Relaxed structures: HfZr2TiO8

Hydrostatic pressure was applied to HfZr2TiO8. The atoms and the lattice relaxed at each pressure.

HfZr2TiO8 (P-42m), relaxed in PBE+U (VASP):
{"group": "P-42m", "cell": {"a": 5.106, "c": 5.096}, "sites": [["Hf", "1a", 0, 0, 0], ["O", "4n", 0.2081, 0.2081, 0.711], ["O", "4n", 0.2845, 0.2845, 0.2142], ["Ti", "1d", 0.5, 0.5, 0], ["Zr", "2f", 0, 0.5, 0.5]]}

HfZr2TiO8 (P-42m), at 2.5 GPa, relaxed in PBEsol (GPAW):
{"group": "P-42m", "cell": {"a": 5.02, "c": 5.032}, "sites": [["Hf", "1a", 0, 0, 0], ["O", "4n", 0.21, 0.21, 0.7069], ["O", "4n", 0.2843, 0.2843, 0.2095], ["Ti", "1d", 0.5, 0.5, 0], ["Zr", "2f", 0, 0.5, 0.5]]}

HfZr2TiO8 (P-42m), at 2.5 GPa, relaxed in PBE+U (VASP):
{"group": "P-42m", "cell": {"a": 5.087, "c": 5.076}, "sites": [["Hf", "1a", 0, 0, 0], ["O", "4n", 0.2089, 0.2089, 0.712], ["O", "4n", 0.2841, 0.2841, 0.2149], ["Ti", "1d", 0.5, 0.5, 0], ["Zr", "2f", 0, 0.5, 0.5]]}

HfZr2TiO8 (P-42m), at 5 GPa, relaxed in PBEsol (GPAW):
{"group": "P-42m", "cell": {"a": 5.003, "c": 5.014}, "sites": [["Hf", "1a", 0, 0, 0], ["O", "4n", 0.2108, 0.2108, 0.7077], ["O", "4n", 0.2839, 0.2839, 0.2101], ["Ti", "1d", 0.5, 0.5, 0], ["Zr", "2f", 0, 0.5, 0.5]]}

HfZr2TiO8 (P-42m), at 5 GPa, relaxed in PBE+U (VASP):
{"group": "P-42m", "cell": {"a": 5.068, "c": 5.058}, "sites": [["Hf", "1a", 0, 0, 0], ["O", "4n", 0.2099, 0.2099, 0.7127], ["O", "4n", 0.2835, 0.2835, 0.2152], ["Ti", "1d", 0.5, 0.5, 0], ["Zr", "2f", 0, 0.5, 0.5]]}

HfZr2TiO8 (P-42m), at 7.5 GPa, relaxed in PBEsol (GPAW):
{"group": "P-42m", "cell": {"a": 4.987, "c": 4.998}, "sites": [["Hf", "1a", 0, 0, 0], ["O", "4n", 0.2115, 0.2115, 0.7085], ["O", "4n", 0.2835, 0.2835, 0.2107], ["Ti", "1d", 0.5, 0.5, 0], ["Zr", "2f", 0, 0.5, 0.5]]}

HfZr2TiO8 (P-42m), at 7.5 GPa, relaxed in PBE+U (VASP):
{"group": "P-42m", "cell": {"a": 5.05, "c": 5.042}, "sites": [["Hf", "1a", 0, 0, 0], ["O", "4n", 0.2108, 0.2108, 0.7133], ["O", "4n", 0.2828, 0.2828, 0.2154], ["Ti", "1d", 0.5, 0.5, 0], ["Zr", "2f", 0, 0.5, 0.5]]}

HfZr2TiO8 (P-42m), at 10 GPa, relaxed in PBEsol (GPAW):
{"group": "P-42m", "cell": {"a": 4.972, "c": 4.981}, "sites": [["Hf", "1a", 0, 0, 0], ["O", "4n", 0.2123, 0.2123, 0.7092], ["O", "4n", 0.2832, 0.2832, 0.2112], ["Ti", "1d", 0.5, 0.5, 0], ["Zr", "2f", 0, 0.5, 0.5]]}

HfZr2TiO8 (P-42m), at 10 GPa, relaxed in PBE+U (VASP):
{"group": "P-42m", "cell": {"a": 5.032, "c": 5.025}, "sites": [["Hf", "1a", 0, 0, 0], ["O", "4n", 0.2117, 0.2117, 0.714], ["O", "4n", 0.2823, 0.2823, 0.2158], ["Ti", "1d", 0.5, 0.5, 0], ["Zr", "2f", 0, 0.5, 0.5]]}
